Magnetic moments of Sc2Ni4Al3C3 (Cmcm)

The starting structure is that of Sc2Mo4Al3C3 (Cmcm), with Mo replaced by Ni.

Method
VASP relaxed the atoms and the lattice in PBE, with PBE PAW potentials (C, Al, Sc_sv, Ni_pv), a 520 eV cutoff, Gaussian smearing of 0.1 eV and 6×6×2 k-points along the computed cell's own vectors. The spins are collinear and spin–orbit coupling is left out, so no moment has an orbital part. An atom's moment is the part within a sphere round it, so the atoms' moments needn't add up to the cell's.

Computing times, on virtual CPUs of a shared Intel Xeon server
Method | k-points | Work | Runs | Total CPU time
PBE (VASP) | 6×6×2 | 1 cell of 24 atoms, relaxed | 4 | 3.4 h
A total includes any relaxation, mostly from another method's geometry, and further runs for band edges, spin states, other properties or references, whose cells and meshes can differ.

The PBE formation energy is against the pure elements, each relaxed by the same method, and has no fitted corrections. In a test on known compounds, such values lay typically 0.05 eV per atom from measured enthalpies, and over 0.18 in one case of ten. It doesn't show whether the crystal is stable against other compounds.

Structure
The crystal is orthorhombic (Cmcm). Its 24-atom cell in fractional coordinates:
a, b, c = 5.31, 5.31, 11.912 Å; α, β, γ = 90°, 90°, 60.33°
C 0.8231 0.8231 0
C 0.1769 0.1769 0.5
C 0.1769 0.1769 0
C 0.8231 0.8231 0.5
C 0.5 0.5 0
C 0.5 0.5 0.5
Al 0.3335 0.6665 0.25
Al 0.6665 0.3335 0.75
Al 0.3347 0.1673 0.25
Al 0.1673 0.3347 0.75
Al 0.8327 0.6653 0.25
Al 0.6653 0.8327 0.75
Sc 0.8377 0.1623 0.113
Sc 0.1623 0.8377 0.887
Sc 0.8377 0.1623 0.387
Sc 0.1623 0.8377 0.613
Ni 0.831 0.4926 0.5748
Ni 0.4926 0.831 0.4252
Ni 0.5074 0.169 0.9252
Ni 0.169 0.5074 0.0748
Ni 0.169 0.5074 0.4252
Ni 0.5074 0.169 0.5748
Ni 0.4926 0.831 0.0748
Ni 0.831 0.4926 0.9252

Spin moments in μB, in the same order of atoms:
PBE: 0.00 0.00 0.00 0.00 0.00 0.00 0.00 0.00 0.00 0.00 0.00 0.00 0.00 0.00 0.00 0.00 0.00 0.00 0.00 0.00 0.00 0.00 0.00 0.00

Results
Property | Method and value
Net spin moment of the 24-atom cell | PBE gives 0.00 μB
Formation energy | PBE gives −0.204 eV/atom
Volume | PBE gives 12.16 Å³ per atom

In PBE the state given has no atom with a moment of 0.1 μB or more, and no gap or one of under 0.1 eV. Its spins started with sizes of 1.5 μB on Ni. The crystal was first relaxed from a start with parallel spins, and two other patterns of signs were then tried at that geometry. Both ended with much the same moments as the first. An order that wasn't tried may lie lower. The relaxation kept the symmetry of the atoms and their starting spins. Any distortions of under 0.02 Å were then averaged out.